Orthorhombic SnGe3Se3Te from first principles

The starting structure is that of GeSe (Fm-3m), with 1/4 of the Se replaced by Te and 1/4 of the Ge replaced by Sn in one ordered arrangement.

Structure relaxed by HSE06 in the program VASP. Relaxed separately: r2SCAN (VASP) and the machine-learned potential SevenNet-l3i5.

Computing times, on virtual CPUs of a shared Intel Xeon server
Method | k-points | One run
HSE06 (VASP) | 3×2×2 | 4.9 min on 2 CPUs
r2SCAN (VASP) | 6×4×4 | 4.5 min on 1 CPU
mBJ (VASP) | 6×4×4 | 10 min on 1 CPU
TASK (VASP) | 6×4×4 | 11 min on 2 CPUs
r2SCAN0 (VASP) | 4×2×2 | 2 min on 8 CPUs
HSE06+BSE (VASP) | 7×4×4 | 19 min on 16 CPUs
SevenNet-l3i5 | n/a | under 1 s on 1 CPU
One run is the wall time to compute the 8-atom cell from scratch, at fixed geometry with those k-points, plus any analysis of its bands, orbitals and charges, which differs between methods. Semilocal runs correct the energies, forces and stresses of HSE06 (VASP) for a coarse k-mesh, and a single run's time leaves them out. The time of a method with +BSE in its name includes its semilocal bands and screening, but not the run whose gap it borrows.

A machine-learned potential finds that this structure, once disturbed, distorts and gains at least 9 meV per atom. Spin-orbit coupling is left out of the properties listed below, though the crystal holds Te. Optical values are for the mean permittivity over polarisations, from direct transitions, broadened by 0.1 eV or more, and lack excitons, local fields and phonons. They have a k-mesh of their own (10×6×6), which can leave them a few per cent off. For HSE06 they come from its own bands, often on a coarser mesh. The onset of absorption is not the band gap. In tests on known crystals, it was typically 23% too low in PBEsol and 8% too low in r2SCAN, but 9% too high with the hybrid HSE06. The HSE06 k-mesh is coarse, which can put its gap about 0.1 eV off.

The crystal is orthorhombic (Amm2). Its primitive cell in extended XYZ format, in Å:
8
Lattice="0 0 4.1038 -2.5174 6.7623 0 -7.2157 0.0163 0" pbc="T T T"
Ge -1.494 3.431 0
Ge -3.736 0.211 0
Ge -4.863 3.387 2.052
Se -3.593 4.884 0
Se -2.408 1.677 2.052
Se -5.827 1.677 0
Sn -0.105 0.073 2.052
Te -7.173 4.996 2.052

Sn has 5 Se at 2.81 to 2.99 and 1 Te at 3.25 Å.

Property | HSE06 | r2SCAN | SevenNet-l3i5
Band gap (eV) | 0.56 | 0.47 | n/a
Formation energy (eV/atom) | −0.186 | −0.177 | −0.238
Volume per atom (Å³) | 25.01 | 25.22 | 25.88
Onset of strong absorption (10 per μm), in eV | 1.15 | 0.95 | n/a
Reflectance at 589 nm (%) | 61.9 | 66.1 | n/a
Refractive index at 589 nm | 5.39 | 4.93 | n/a

In HSE06 the gap is nearly direct. r2SCAN0 typically makes a semiconductor's gap 0.7 eV too wide. The hybrid r2SCAN0 in the program VASP disagrees on the band gap, giving 1.11 eV.

The polar vibrations of monochalcogenides of Ge, Sn or Pb are sensitive to the pseudopotential, the basis and, with a narrow gap or none, the k-mesh. Under one functional, two programs can differ on them by tens of cm⁻¹, and even on whether the cell is stable, so a difference between methods needn't come from the functional. At 0 K, PBEsol in the program GPAW finds it unstable against strain, though LDA in the program VASP finds no imaginary vibration at the zone centre.